Relaxed structures from a DFT study of Au on Si's site in ZrSiO4 (I41/amd)

They can include metastable forms and reference structures, such as a clean host or a free molecule. Learned potentials proposed many of the starting structures, and made any amorphous part.

A periodic cell (AuO64Si15Zr16, charge -1), relaxed in r2SCAN:
96
Lattice="6.6226 -6.6226 5.988 6.6226 6.6226 5.988 -6.6226 -6.6226 5.988" pbc="T T T"
O 0.482 0.404 0.819
O -1.175 -1.557 2.618
O 1.246 -1.635 2.712
Si -0.004 -1.629 3.747
O 1.255 1.164 3.672
Zr 3.286 1.613 3.787
O 3.398 -0.468 4.149
O 3.339 -2.905 4.203
O -0.015 -2.887 4.783
O -0.173 -0.484 4.887
Zr 0 -4.968 5.24
Si 3.309 -1.659 5.239
O 4.484 -5.14 5.594
O -4.484 -4.795 5.595
O -2.08 -4.952 5.696
O 2.08 -4.983 5.697
O 4.55 1.642 5.678
O 2.119 1.694 5.765
O 2.063 -1.628 6.276
O 4.498 -1.571 6.331
Si -3.338 -4.963 6.733
Si 3.338 -4.972 6.733
Zr -0.033 -1.673 6.721
Zr 6.58 -1.681 6.693
Zr 6.664 4.997 6.694
O 6.132 -3.713 6.807
Si 3.358 1.672 6.78
O 0.003 -6.182 7.151
O -0.002 -3.753 7.151
O 6.617 0.431 7.171
O 6.63 2.882 7.172
O -3.331 -6.215 7.768
O 3.332 -3.721 7.768
O 3.337 0.453 7.85
O 3.389 2.906 7.83
O 3.411 -6.143 7.862
O -3.41 -3.793 7.863
Zr -3.298 -8.291 8.235
Zr 3.346 -8.244 8.233
Si 0.002 -4.968 8.232
Au 6.636 -4.954 8.234
Zr 3.299 -1.644 8.235
Si 6.623 1.656 8.235
O -1.201 -8.253 8.617
O 1.251 -8.202 8.638
O 7.798 -1.756 8.604
O -1.251 -1.734 8.638
O 1.201 -1.682 8.619
O 5.376 -1.676 8.7
O -1.224 -4.974 9.296
O 1.226 -4.961 9.296
O 5.409 1.658 9.316
O 7.837 1.652 9.317
Si 0.017 -8.233 9.688
O 5.371 -4.488 9.66
Si -0.018 -1.702 9.688
Si 6.627 -1.683 9.734
Zr 9.917 1.621 9.748
Zr 3.328 1.688 9.747
Zr 3.341 -4.926 9.772
O 3.362 -9.449 10.119
O 3.228 -2.844 10.136
O 9.884 -0.486 10.119
O 3.332 -7.027 10.182
O 9.915 -2.909 10.183
O 3.283 -0.408 10.192
O 0.038 -9.472 10.703
O -0.042 -0.461 10.702
O -0.014 -7.041 10.79
O 0.013 -2.894 10.789
O 6.639 -0.426 10.771
O 6.793 -2.83 10.872
Zr -0.002 -11.59 11.151
Si 3.299 -8.266 11.228
Zr 0.002 -4.966 11.228
Si 3.314 -1.654 11.228
Si 9.947 -1.669 11.228
Zr 6.624 -4.969 11.305
O 2.075 -4.954 11.666
O 4.507 -5.008 11.754
O 2.059 -8.299 12.273
O 4.481 -8.329 12.337
O 2.124 -1.741 12.319
O 4.559 -1.685 12.265
O 8.764 -1.607 12.336
O 11.186 -1.637 12.274
Zr 6.657 -1.64 12.708
Si 3.266 -4.985 12.768
O 6.615 -6.204 13.18
O 6.633 -3.731 13.179
O 3.234 -6.219 13.818
O 3.285 -3.767 13.838
Zr 3.275 -8.315 14.223
Si 6.623 -4.967 14.222
O 5.386 -4.976 15.263
O 7.859 -4.959 15.265

A periodic cell (AuO64Si15Zr16, charge +1), relaxed in r2SCAN:
96
Lattice="6.6226 -6.6226 5.988 6.6226 6.6226 5.988 -6.6226 -6.6226 5.988" pbc="T T T"
O -1.21 -1.575 2.649
O 1.198 -1.583 2.651
Si -0.006 -1.624 3.746
Zr 3.364 1.656 3.759
O 3.299 -2.86 4.157
O 3.31 -0.422 4.174
O -0.006 -2.875 4.784
O -0.004 -0.446 4.864
Zr -0.006 -4.967 5.232
Si 3.31 -1.651 5.237
O -4.518 -4.973 5.596
O 4.528 -4.961 5.623
O -2.094 -4.968 5.689
O 2.09 -4.966 5.687
O 2.101 1.656 5.747
O 4.545 1.657 5.665
O 2.099 -1.665 6.318
O 4.541 -1.653 6.298
Si -3.348 -4.968 6.723
Si 3.338 -4.967 6.728
Zr -0.007 -1.677 6.719
Zr 6.619 -1.582 6.701
Zr 6.618 4.895 6.706
O 6.664 -6.19 6.794
O 6.707 -3.737 6.792
Si 3.348 1.656 6.766
O -0.006 -6.181 7.135
O -0.005 -3.753 7.135
O 6.612 0.447 7.175
O 6.612 2.867 7.177
O -3.396 -6.171 7.82
O 3.375 -6.171 7.823
O -3.395 -3.762 7.817
O 3.382 -3.766 7.827
O 3.365 0.429 7.824
O 3.365 2.881 7.826
Zr -3.325 -8.275 8.226
Zr 3.309 -8.275 8.231
Si -0.014 -4.967 8.204
Au 6.567 -4.957 8.226
Zr 3.308 -1.661 8.228
Si 6.617 1.657 8.256
O -1.235 -8.21 8.629
O 1.219 -8.215 8.63
O -1.234 -1.721 8.63
O 1.22 -1.717 8.633
O 5.415 -1.74 8.633
O 7.823 -1.724 8.64
O -1.226 -4.967 9.281
O 1.196 -4.967 9.285
O 5.401 1.655 9.323
O 7.833 1.655 9.323
Si -0.008 -8.227 9.688
O 5.374 -5.003 9.674
O 7.824 -4.959 9.657
Si -0.008 -1.704 9.689
Si 6.617 -1.688 9.733
Zr 3.331 1.655 9.741
Zr 9.907 1.657 9.744
Zr 3.221 -4.967 9.767
O 3.315 -9.484 10.142
O 3.318 -0.452 10.139
O 9.923 -0.448 10.147
O 3.295 -7.044 10.162
O 3.299 -2.89 10.161
O 9.933 -2.888 10.16
O -0.016 -9.473 10.704
O -0.014 -0.458 10.708
O -0.008 -7.028 10.788
O -0.009 -2.902 10.789
O 6.607 -2.87 10.846
O 6.615 -0.438 10.772
Zr 0.006 -11.588 11.036
Si 3.301 -8.273 11.223
Zr -0.016 -4.964 11.223
Si 3.301 -1.661 11.223
Si 9.933 -1.661 11.224
Zr 6.609 -4.97 11.415
O 2.048 -4.966 11.664
O 4.494 -4.963 11.748
O 2.072 -8.266 12.284
O 4.512 -8.287 12.302
O 2.07 -1.665 12.282
O 8.721 -1.65 12.303
O 11.161 -1.66 12.288
O 4.511 -1.646 12.304
Zr 6.614 -1.633 12.704
Si 3.248 -4.966 12.764
O 6.613 -6.211 13.195
O 6.613 -3.721 13.194
O 3.239 -6.193 13.82
O 3.237 -3.74 13.821
Zr 3.301 -8.281 14.216
Si 6.613 -4.966 14.217
O 5.372 -4.966 15.245
O 7.859 -4.966 15.239

A periodic cell (AuO64Si15Zr16, charge -3), relaxed in r2SCAN:
96
Lattice="6.6226 -6.6226 5.988 6.6226 6.6226 5.988 -6.6226 -6.6226 5.988" pbc="T T T"
O -1.219 -1.648 2.684
O 1.243 -1.637 2.689
O 1.384 1.374 3.609
Si 0.009 -1.658 3.733
Zr 3.322 1.646 3.822
O 3.34 -2.887 4.2
O 3.365 -0.458 4.152
O 0.004 -2.907 4.786
O -0.009 -0.51 4.875
Zr -0.018 -4.985 5.239
Si 3.323 -1.645 5.24
O 4.429 -5.099 5.568
O -2.098 -4.986 5.664
O 2.051 -4.973 5.691
O -4.518 -4.946 5.653
O 4.553 1.662 5.695
O 2.11 1.671 5.796
O 2.093 -1.663 6.293
O 4.512 -1.513 6.313
Si -3.318 -4.964 6.75
Si 3.308 -4.988 6.735
Zr 0.007 -1.678 6.72
Zr 6.629 -1.69 6.675
Zr 6.631 5.077 6.684
O 5.982 -3.569 6.755
Si 3.352 1.66 6.792
O 6.534 -6.271 6.916
O 6.59 0.445 7.146
O -0.011 -6.196 7.154
O -0.013 -3.768 7.153
O 6.632 2.881 7.173
O -3.298 -6.199 7.794
O 3.323 -6.204 7.799
O -3.191 -3.738 7.803
O 3.336 -3.743 7.77
O 3.348 0.435 7.854
O 3.366 2.887 7.85
Au 7.159 -4.242 8.145
Zr -3.308 -8.262 8.24
Zr 3.344 -8.263 8.23
Si 0.019 -4.984 8.24
Zr 3.344 -1.67 8.223
Si 6.608 1.656 8.222
O -1.202 -8.266 8.641
O 1.25 -8.21 8.596
O -1.213 -1.708 8.623
O 1.243 -1.724 8.612
O 5.406 -1.641 8.673
O 7.876 -1.478 8.676
O -1.194 -4.996 9.313
O 1.241 -4.973 9.29
O 5.398 1.645 9.313
O 7.823 1.63 9.312
O 5.335 -5.096 9.549
Si 0.047 -8.252 9.681
Si 0.019 -1.709 9.676
Si 6.645 -1.656 9.715
Zr 9.911 1.64 9.741
Zr 3.437 -4.976 9.773
Zr 3.294 1.652 9.752
O 9.917 -2.876 10.149
O 9.951 -0.458 10.141
O 3.326 -9.503 10.162
O 3.284 -7.077 10.17
O 3.327 -2.87 10.151
O 3.313 -0.442 10.164
O 0.148 -9.496 10.67
O 0.023 -0.452 10.656
O 0.026 -7.053 10.776
O 0.011 -2.901 10.767
O 6.675 -2.861 10.807
O 6.599 -0.445 10.811
Si 3.317 -8.29 11.23
Zr 0.029 -4.96 11.23
Zr 6.606 -5.018 11.182
Si 3.325 -1.663 11.226
Si 9.939 -1.663 11.221
Zr -0.064 -11.623 11.265
O 2.084 -4.971 11.685
O 4.532 -4.932 11.794
O 2.115 -8.305 12.315
O 4.538 -8.272 12.292
O 2.114 -1.663 12.296
O 4.542 -1.677 12.298
O 11.151 -1.696 12.284
O 8.723 -1.646 12.283
Zr 6.637 -1.674 12.707
Si 3.276 -4.954 12.774
O 6.614 -6.215 13.17
O 6.633 -3.735 13.172
O 3.287 -6.189 13.824
O 3.248 -3.735 13.844
Zr 3.314 -8.288 14.22
Si 6.626 -4.973 14.218
O 5.385 -4.961 15.269
O 7.864 -4.99 15.261

A periodic cell (AuO64Si15Zr16, charge -2, atomic moments summing to 0.9 μB), relaxed in r2SCAN:
96
Lattice="6.6226 -6.6226 5.988 6.6226 6.6226 5.988 -6.6226 -6.6226 5.988" pbc="T T T"
O -1.22 -1.64 2.665
O 1.231 -1.629 2.701
Si -0.01 -1.658 3.741
O 1.395 1.205 3.692
Zr 3.343 1.624 3.837
O 3.316 -2.895 4.184
O 3.407 -0.472 4.157
O -0.006 -2.912 4.786
O -0.09 -0.522 4.893
Zr -0.011 -4.986 5.235
Si 3.311 -1.663 5.236
O 4.456 -5.057 5.58
O -2.099 -4.975 5.674
O 2.063 -4.981 5.686
O -4.53 -4.929 5.653
O 4.562 1.651 5.698
O 2.116 1.701 5.804
O 2.077 -1.655 6.285
O 4.503 -1.574 6.315
Zr 6.596 -1.631 6.634
Si -3.329 -4.979 6.746
Si 3.318 -4.983 6.731
Zr -0.014 -1.682 6.725
Zr 6.624 5.074 6.701
O 6.201 -3.58 6.783
Si 3.361 1.664 6.796
O 6.603 -6.236 6.923
O -0.003 -6.197 7.144
O -0.007 -3.769 7.145
O 6.615 0.456 7.159
O 6.631 2.894 7.176
O -3.303 -6.207 7.795
O 3.334 -6.194 7.805
O -3.305 -3.763 7.827
O 3.343 -3.743 7.772
O 3.35 0.434 7.851
O 3.385 2.887 7.856
Zr -3.319 -8.276 8.229
Zr 3.334 -8.263 8.232
Si 0.023 -4.984 8.229
Au 7.147 -4.466 8.228
Zr 3.321 -1.67 8.226
Si 6.613 1.672 8.232
O -1.215 -8.244 8.606
O 1.238 -8.21 8.604
O -1.232 -1.721 8.63
O 1.224 -1.71 8.619
O 7.832 -1.66 8.631
O 5.39 -1.653 8.664
O -1.195 -4.983 9.299
O 1.245 -4.967 9.285
O 5.398 1.645 9.316
O 7.828 1.64 9.316
O 5.358 -4.998 9.538
Si 0.014 -8.234 9.662
Si 0.001 -1.698 9.684
Si 6.618 -1.681 9.713
Zr 9.913 1.637 9.738
Zr 3.427 -4.972 9.761
Zr 3.299 1.655 9.753
O 3.3 -2.872 10.146
O 9.912 -0.468 10.135
O 3.315 -9.499 10.155
O 3.298 -7.07 10.169
O 9.917 -2.892 10.156
O 3.294 -0.439 10.167
O 0.045 -9.48 10.653
O -0.01 -0.447 10.677
O 0 -7.033 10.761
O 0.006 -2.888 10.779
O 6.668 -2.884 10.804
O 6.623 -0.452 10.785
Zr -0.055 -11.606 11.216
Si 3.302 -8.289 11.227
Zr 6.608 -5.032 11.232
Zr 0.033 -4.939 11.221
Si 3.307 -1.666 11.224
Si 9.93 -1.671 11.221
O 2.083 -4.968 11.67
O 4.525 -4.978 11.774
O 2.079 -8.301 12.29
O 4.505 -8.308 12.313
O 2.099 -1.672 12.299
O 4.536 -1.681 12.279
O 8.721 -1.658 12.294
O 11.148 -1.676 12.28
Zr 6.627 -1.675 12.694
Si 3.273 -4.971 12.765
O 6.619 -6.217 13.175
O 6.623 -3.74 13.168
O 3.253 -6.205 13.818
O 3.259 -3.75 13.831
Zr 3.304 -8.293 14.216
Si 6.622 -4.974 14.216
O 5.379 -4.976 15.26
O 7.854 -4.974 15.268

A periodic cell (AuO64Si15Zr16, atomic moments summing to 0.9 μB), relaxed in r2SCAN:
96
Lattice="6.6226 -6.6226 5.988 6.6226 6.6226 5.988 -6.6226 -6.6226 5.988" pbc="T T T"
O -1.178 -1.558 2.616
O 1.235 -1.627 2.691
Si -0.003 -1.633 3.744
O 1.237 1.235 3.668
Zr 3.332 1.622 3.783
O 3.332 -2.897 4.186
O 3.369 -0.459 4.155
O -0.012 -2.888 4.782
O -0.132 -0.474 4.876
Zr 0.001 -4.971 5.232
Si 3.311 -1.664 5.237
O 4.501 -5.105 5.596
O -4.498 -4.839 5.598
O -2.083 -4.958 5.691
O 2.086 -4.986 5.69
O 4.557 1.642 5.674
O 2.122 1.68 5.751
O 2.075 -1.642 6.286
O 4.517 -1.608 6.317
Si -3.337 -4.968 6.729
Si 3.341 -4.976 6.728
Zr -0.024 -1.679 6.718
Zr 6.596 -1.641 6.69
Zr 6.653 4.945 6.693
O 7.033 -6.2 6.807
O 6.21 -3.738 6.805
Si 3.36 1.662 6.773
O 0.004 -6.186 7.142
O 0 -3.757 7.142
O 6.621 0.433 7.17
O 6.629 2.872 7.172
O -3.341 -6.206 7.782
O 3.346 -3.74 7.782
O 3.348 0.442 7.839
O 3.388 2.894 7.825
O 3.415 -6.152 7.854
O -3.412 -3.793 7.857
Zr -3.302 -8.293 8.227
Zr 3.34 -8.26 8.233
Si 0.002 -4.971 8.218
Au 6.635 -4.964 8.232
Zr 3.305 -1.652 8.229
Si 6.625 1.652 8.242
O -1.207 -8.246 8.62
O 1.246 -8.207 8.635
O 7.805 -1.765 8.604
O -1.242 -1.734 8.636
O 1.211 -1.697 8.621
O 5.391 -1.69 8.678
O -1.218 -4.977 9.289
O 1.222 -4.967 9.289
O 7.841 1.649 9.316
O 5.408 1.652 9.316
Si 0.014 -8.236 9.686
O 5.396 -4.566 9.652
Si -0.009 -1.706 9.688
Si 6.629 -1.687 9.731
Zr 9.916 1.626 9.74
Zr 3.333 1.677 9.743
Zr 3.295 -4.944 9.77
O 3.354 -9.462 10.121
O 3.263 -2.862 10.141
O 9.894 -0.482 10.12
O 3.33 -7.034 10.177
O 9.92 -2.908 10.175
O 3.293 -0.423 10.174
O 0.029 -9.475 10.707
O -0.025 -0.468 10.711
O -0.008 -7.04 10.785
O 0.011 -2.902 10.788
O 6.641 -0.434 10.77
O 6.755 -2.849 10.861
Zr 0.002 -11.594 11.095
Si 3.304 -8.274 11.224
Zr 0.002 -4.969 11.224
Si 3.316 -1.658 11.224
Si 9.946 -1.67 11.224
Zr 6.625 -4.975 11.354
O 2.071 -4.961 11.661
O 4.507 -4.996 11.738
O 2.064 -8.3 12.271
O 4.493 -8.326 12.327
O 2.11 -1.714 12.304
O 4.551 -1.677 12.273
O 8.758 -1.621 12.328
O 11.184 -1.643 12.273
Zr 6.648 -1.641 12.704
Si 3.269 -4.982 12.759
O 6.619 -6.211 13.181
O 6.634 -3.731 13.181
O 3.24 -6.215 13.81
O 3.277 -3.763 13.828
Zr 3.291 -8.306 14.215
Si 6.625 -4.971 14.216
O 5.387 -4.979 15.253
O 7.862 -4.964 15.253

A periodic cell (AuO64Si15Zr16, atomic moments summing to 0.9 μB), relaxed in r2SCAN:
96
Lattice="6.6226 -6.6226 5.988 6.6226 6.6226 5.988 -6.6226 -6.6226 5.988" pbc="T T T"
O 0.451 0.385 0.807
O -1.167 -1.542 2.625
O 1.245 -1.626 2.695
Si 0.012 -1.629 3.75
Zr 3.344 1.638 3.779
O 3.341 -2.887 4.194
O 3.364 -0.447 4.164
O -0.005 -2.879 4.791
O -0.095 -0.456 4.871
Zr 0.011 -4.968 5.244
Si 3.324 -1.654 5.246
O 4.526 -5.071 5.622
O -4.479 -4.826 5.599
O -2.071 -4.955 5.698
O 2.1 -4.984 5.697
O 4.559 1.646 5.68
O 2.119 1.672 5.743
O 2.089 -1.638 6.296
O 4.533 -1.615 6.325
Si -3.326 -4.958 6.735
Si 3.349 -4.965 6.739
Zr -0.01 -1.669 6.724
Zr 6.614 -1.652 6.715
Zr 6.666 4.935 6.683
O 6.32 -3.762 6.849
Si 3.356 1.663 6.772
O 0.015 -6.183 7.154
O 0.013 -3.753 7.151
O 6.63 0.428 7.183
O 6.634 2.868 7.178
O -3.339 -6.195 7.789
O 3.347 -3.733 7.795
O 3.353 0.445 7.842
O 3.381 2.897 7.824
O 3.434 -6.145 7.862
O -3.387 -3.781 7.86
Zr -3.294 -8.286 8.234
Zr 3.344 -8.257 8.24
Au 6.509 -5.104 8.24
Si 0.01 -4.967 8.227
Zr 3.315 -1.648 8.238
Si 6.635 1.65 8.251
O -1.2 -8.245 8.637
O -1.233 -1.741 8.635
O 1.22 -1.693 8.625
O 7.822 -1.746 8.622
O 1.251 -8.217 8.653
O 5.405 -1.685 8.689
O -1.212 -4.976 9.295
O 1.227 -4.968 9.3
O 5.418 1.657 9.323
O 7.849 1.656 9.327
O 7.85 -5.29 9.636
Si 0.018 -8.243 9.706
O 5.365 -4.549 9.678
Si -0.003 -1.709 9.687
Si 6.641 -1.683 9.743
Zr 3.344 1.681 9.744
Zr 3.298 -4.932 9.794
Zr 9.931 1.635 9.754
O 3.37 -9.456 10.127
O 9.919 -0.47 10.137
O 3.332 -7.028 10.182
O 3.266 -2.851 10.15
O 9.929 -2.899 10.184
O 3.305 -0.416 10.184
O 0.025 -9.484 10.731
O -0.03 -0.472 10.704
O 0.003 -7.043 10.801
O 0.019 -2.907 10.788
O 6.649 -0.427 10.78
O 6.763 -2.838 10.878
Zr 0.032 -11.607 11.105
Si 3.315 -8.266 11.231
Zr 0.003 -4.977 11.231
Si 3.327 -1.651 11.234
Si 9.956 -1.662 11.235
Zr 6.612 -4.948 11.361
O 2.07 -4.955 11.678
O 4.506 -4.994 11.762
O 2.079 -8.294 12.282
O 4.508 -8.308 12.328
O 2.123 -1.723 12.312
O 4.562 -1.668 12.285
O 8.765 -1.608 12.338
O 11.193 -1.646 12.286
Zr 6.657 -1.635 12.719
Si 3.267 -4.977 12.779
O 6.622 -6.205 13.188
O 6.64 -3.728 13.194
O 3.241 -6.209 13.828
O 3.283 -3.757 13.844
Zr 3.303 -8.297 14.225
Si 6.63 -4.97 14.227
O 5.395 -4.973 15.267
O 7.871 -4.963 15.262

A periodic cell (AuO168Si41Zr42, charge -1), relaxed in r2SCAN:
252
Lattice="-13.2452 0 5.988 -6.6226 -13.2452 0 3.3113 3.3113 14.9701" pbc="T T T"
O -4.543 -8.3 0.309
Si -3.31 -4.967 0.75
O -3.322 -6.192 1.818
O -3.297 -3.742 1.819
O -9.856 -12.78 1.864
Au -6.627 -11.587 2.245
Si -6.623 -4.974 2.239
Zr -3.287 -1.636 2.247
O -5.435 -8.355 2.627
O -1.188 -1.578 2.628
O -7.858 -8.307 2.698
O -5.386 -1.643 2.673
O -12.017 -11.578 3.322
O -7.84 -4.963 3.314
O -5.399 -4.963 3.308
O -7.877 -11.114 3.677
Si -6.617 -8.303 3.749
Zr -9.932 -4.966 3.739
Zr -3.31 -4.967 3.736
Si -6.61 -1.65 3.742
Zr -9.905 -11.556 3.795
O -9.905 -2.873 4.144
O -10.033 -9.473 4.177
O -3.337 -7.069 4.159
O -9.933 -7.043 4.178
O -3.285 -2.865 4.16
O -3.287 -0.427 4.182
O -13.247 -9.494 4.82
O -13.247 -7.061 4.819
O -6.618 -7.044 4.786
O -6.613 -2.874 4.806
O -6.619 -0.432 4.814
O -6.473 -9.449 4.895
O -0.153 -0.486 4.896
Zr -13.253 -11.588 5.242
Si -9.951 -8.264 5.248
Zr -13.241 -4.97 5.247
Zr -6.624 -4.968 5.229
Si -9.917 -1.667 5.232
Si -3.307 -1.652 5.245
Zr -6.629 -11.59 5.331
O -17.73 -11.437 5.581
O -15.327 -11.582 5.69
O -11.18 -11.583 5.685
O -11.149 -4.962 5.666
O -8.711 -4.958 5.662
O -4.529 -4.959 5.654
O -2.091 -4.968 5.655
O -8.746 -11.641 5.768
O -15.352 -8.301 6.32
O -11.159 -8.255 6.334
O -8.716 -8.299 6.303
O -4.508 -8.25 6.346
O -11.127 -1.752 6.303
O -8.698 -1.654 6.301
O -4.539 -1.654 6.304
O -2.116 -1.685 6.35
Si -16.586 -11.581 6.728
Zr -13.253 -8.281 6.742
Zr -6.61 -8.275 6.734
Si -9.929 -4.964 6.737
Si -3.31 -4.964 6.726
Zr -6.622 -1.655 6.735
Zr -13.208 -1.621 6.689
O -19.393 -12.837 6.805
Si -9.985 -11.601 6.783
O -6.627 -6.184 7.148
O -13.253 -10.369 7.174
O -6.639 -10.358 7.211
O -13.25 -6.189 7.162
O -13.236 -3.742 7.161
O -6.623 -3.747 7.154
O -6.624 0.434 7.169
O -0.004 0.425 7.211
O -16.639 -10.399 7.85
O -9.977 -10.372 7.843
O -9.927 -6.189 7.804
O -3.301 -6.181 7.797
O -9.921 -3.754 7.819
O -3.321 -3.749 7.804
O -9.967 0.422 7.779
O -3.377 0.43 7.856
Si -13.265 -11.593 8.243
Zr -16.58 -8.297 8.232
Zr -9.936 -8.28 8.243
Zr -3.306 -8.273 8.232
Si -13.243 -4.961 8.227
Si -6.625 -4.967 8.224
Zr -9.936 -1.654 8.231
Zr -3.319 -1.657 8.243
Si -0.01 1.656 8.263
O -7.841 -1.667 8.648
O -14.481 -8.289 8.663
O -12.035 -8.277 8.664
O -7.848 -8.269 8.659
O -5.404 -8.269 8.663
O -5.407 -1.66 8.66
O -1.223 -1.664 8.668
O -12.011 -1.627 8.685
O -14.485 -11.6 9.309
O -12.046 -11.588 9.322
O -14.465 -4.973 9.298
O -12.023 -4.977 9.301
O -7.841 -4.972 9.301
O -5.404 -4.972 9.291
O -1.234 1.648 9.327
O 1.22 1.66 9.315
O -18.625 -12.068 9.662
Si -13.257 -8.283 9.732
Si -6.628 -8.276 9.729
Zr -9.931 -4.971 9.727
Zr -3.308 -4.958 9.706
Si -6.63 -1.66 9.728
Si 0.002 -1.657 9.732
Si -13.251 -1.63 9.738
Zr -16.598 -11.625 9.778
Zr -3.328 1.655 9.754
O -3.303 -7.049 10.132
O -3.317 -2.867 10.147
O -16.583 -9.508 10.167
O -9.934 -9.497 10.17
O -9.935 -7.06 10.157
O -9.936 -2.894 10.164
O -9.841 -0.464 10.161
O -3.315 -0.433 10.171
O -13.249 -9.5 10.806
O -6.634 -9.5 10.796
O -13.253 -7.06 10.799
O -6.632 -7.057 10.802
O -13.25 -2.89 10.773
O -6.631 -2.88 10.796
O -6.629 -0.444 10.805
O -0.004 -0.44 10.806
Si -16.561 -8.282 11.23
Si -9.935 -8.275 11.235
Si -3.311 -8.272 11.197
Zr -13.241 -4.966 11.217
Zr -6.62 -4.972 11.218
Si -9.924 -1.672 11.232
Si -3.312 -1.657 11.232
Zr -0.007 1.65 11.227
Zr -6.63 1.651 11.225
O -11.153 -4.975 11.648
O -4.527 -4.932 11.619
O -2.082 -4.906 11.604
O -15.32 -11.6 11.667
O -8.713 -4.98 11.653
O -2.1 1.648 11.66
O -4.537 1.656 11.665
O -17.755 -11.542 11.75
O -4.543 -8.266 12.249
O -15.328 -8.28 12.289
O -11.156 -8.275 12.302
O -8.718 -8.273 12.31
O -8.717 -1.682 12.319
O -4.533 -1.659 12.301
O -2.091 -1.659 12.302
O -11.158 -1.638 12.288
Zr -13.242 -8.28 12.723
Zr -6.626 -8.295 12.726
Si -9.935 -4.973 12.722
Si -3.297 -4.921 12.678
Zr -13.264 -1.659 12.723
Zr -6.625 -1.661 12.724
Zr 0.002 -1.658 12.727
Si -3.314 1.656 12.734
Si -9.893 1.665 12.762
O -6.65 -10.395 13.115
O -13.236 -6.19 13.142
O -13.239 -3.751 13.134
O -6.646 -3.752 13.127
O -13.238 -10.373 13.153
O -6.603 -6.191 13.16
O -6.617 0.43 13.154
O 0.003 0.425 13.161
O -3.259 -6.159 13.694
O -16.497 -10.365 13.83
O -9.932 -10.369 13.804
O -9.937 -6.19 13.797
O -9.942 -3.751 13.79
O -3.315 -3.726 13.778
O -9.898 0.435 13.822
O -3.307 0.437 13.805
Zr -3.311 -8.277 14.13
Zr -9.93 -8.276 14.232
Si -13.238 -4.969 14.209
Si -6.637 -4.956 14.216
Zr -9.936 -1.662 14.226
Zr -3.312 -1.656 14.23
Si -6.61 1.652 14.223
Si 0.009 1.659 14.218
O -5.451 -8.43 14.566
O -14.458 -8.275 14.641
O -12.021 -8.282 14.645
O -12.025 -1.662 14.648
O -7.842 -1.671 14.649
O -5.405 -1.663 14.645
O -7.855 -8.283 14.674
O -1.219 -1.65 14.651
O -14.46 -4.962 15.273
O -12.023 -4.964 15.286
O -7.858 -4.969 15.285
O -5.429 -4.87 15.287
O -7.825 1.652 15.299
O -5.389 1.654 15.294
O -1.203 1.679 15.302
O 1.233 1.678 15.281
Si -13.24 -8.28 15.716
Si -6.596 -8.286 15.712
Zr -9.934 -4.97 15.718
Zr -3.348 -5.001 15.667
Si -6.622 -1.662 15.72
Zr -9.927 1.647 15.719
Zr -3.3 1.66 15.726
O -3.788 -7.027 15.784
O -16.56 -9.501 16.133
O -9.942 -7.057 16.15
O -9.935 -2.884 16.141
O -3.319 -2.88 16.14
O -9.93 -0.452 16.14
O -3.307 -0.433 16.146
O -9.932 -9.495 16.153
O -13.236 -9.499 16.787
O -13.237 -7.054 16.779
O -6.593 -7.045 16.763
O -13.235 -2.874 16.793
O -6.631 -2.872 16.803
O -6.617 -0.436 16.783
Si -9.924 -8.274 17.226
Zr -13.238 -4.961 17.201
Zr -6.621 -4.971 17.218
Si -9.933 -1.667 17.216
Zr -6.616 1.657 17.21
O -11.149 -4.959 17.637
O -8.718 -4.958 17.635
O -11.16 1.594 17.607
O -8.713 1.617 17.616
O -4.519 1.663 17.639
O -15.325 -8.277 18.236
O -11.15 -8.276 18.294
O -11.153 -1.666 18.288
O -8.713 -1.664 18.288
Zr -13.241 -8.26 18.712
Si -9.932 -4.966 18.713
Si -9.943 1.609 18.676
O -13.217 -6.16 19.098
O -13.248 -3.738 19.145
O -6.638 2.88 19.146
O -9.98 2.849 19.687
O -9.926 0.413 19.772
Si -13.252 -4.97 20.203
O -12.023 -1.661 20.638
